Relaxed structures: LaLuO3

In LaLuO3, every Lu atom was replaced by Al, Sc or Y. Each began in the structure of LaLuO3, and the atoms and the lattice relaxed within its symmetry.

LaAlO3 (P3m1), unstable to distortion according to a learned potential, relaxed in PBE (VASP):
{"group": "P3m1", "cell": {"a": 3.764, "c": 15.715}, "sites": [["Al", "1a", 0, 0, 0.3977], ["Al", "1b", "1/3", "2/3", 0.2952], ["Al", "1b", "1/3", "2/3", 0.5316], ["La", "1a", 0, 0, 0.1221], ["La", "1a", 0, 0, 0.706], ["La", "1b", "1/3", "2/3", 0.9174], ["O", "1a", 0, 0, 0.2796], ["O", "1a", 0, 0, 0.5172], ["O", "1a", 0, 0, 0.8771], ["O", "1b", "1/3", "2/3", 0.1772], ["O", "1b", "1/3", "2/3", 0.4189], ["O", "1b", "1/3", "2/3", 0.7602], ["O", "1c", "2/3", "1/3", 0.0295], ["O", "1c", "2/3", "1/3", 0.3519], ["O", "1c", "2/3", "1/3", 0.6185]]}

LaScO3 (P3m1), unstable to distortion according to a learned potential, relaxed in PBE (VASP):
{"group": "P3m1", "cell": {"a": 3.73, "c": 17.353}, "sites": [["La", "1a", 0, 0, 0.1022], ["La", "1a", 0, 0, 0.7223], ["La", "1b", "1/3", "2/3", 0.9155], ["O", "1a", 0, 0, 0.2493], ["O", "1a", 0, 0, 0.5331], ["O", "1a", 0, 0, 0.8771], ["O", "1b", "1/3", "2/3", 0.1505], ["O", "1b", "1/3", "2/3", 0.4403], ["O", "1b", "1/3", "2/3", 0.7714], ["O", "1c", "2/3", "1/3", 0.0163], ["O", "1c", "2/3", "1/3", 0.3465], ["O", "1c", "2/3", "1/3", 0.6387], ["Sc", "1a", 0, 0, 0.4114], ["Sc", "1b", "1/3", "2/3", 0.2701], ["Sc", "1b", "1/3", "2/3", 0.5554]]}

LaYO3 (P3m1), relaxed in PBE (VASP):
{"group": "P3m1", "cell": {"a": 3.813, "c": 18.093}, "sites": [["La", "1a", 0, 0, 0.0915], ["La", "1a", 0, 0, 0.7367], ["La", "1b", "1/3", "2/3", 0.9164], ["O", "1a", 0, 0, 0.2307], ["O", "1a", 0, 0, 0.5421], ["O", "1a", 0, 0, 0.8788], ["O", "1b", "1/3", "2/3", 0.1332], ["O", "1b", "1/3", "2/3", 0.4472], ["O", "1b", "1/3", "2/3", 0.7783], ["O", "1c", "2/3", "1/3", 0.007], ["O", "1c", "2/3", "1/3", 0.3398], ["O", "1c", "2/3", "1/3", 0.6533], ["Y", "1a", 0, 0, 0.415], ["Y", "1b", "1/3", "2/3", 0.2591], ["Y", "1b", "1/3", "2/3", 0.571]]}

LaScO3 (P3m1), held on the lattice of LaLuO3, relaxed in PBE (VASP):
{"group": "P3m1", "cell": {"a": 3.786, "c": 17.958}, "sites": [["La", "1a", 0, 0, 0.1019], ["La", "1a", 0, 0, 0.722], ["La", "1b", "1/3", "2/3", 0.9149], ["O", "1a", 0, 0, 0.2471], ["O", "1a", 0, 0, 0.5315], ["O", "1a", 0, 0, 0.8807], ["O", "1b", "1/3", "2/3", 0.1501], ["O", "1b", "1/3", "2/3", 0.4422], ["O", "1b", "1/3", "2/3", 0.7712], ["O", "1c", "2/3", "1/3", 0.0186], ["O", "1c", "2/3", "1/3", 0.3475], ["O", "1c", "2/3", "1/3", 0.6405], ["Sc", "1a", 0, 0, 0.4123], ["Sc", "1b", "1/3", "2/3", 0.2663], ["Sc", "1b", "1/3", "2/3", 0.5531]]}
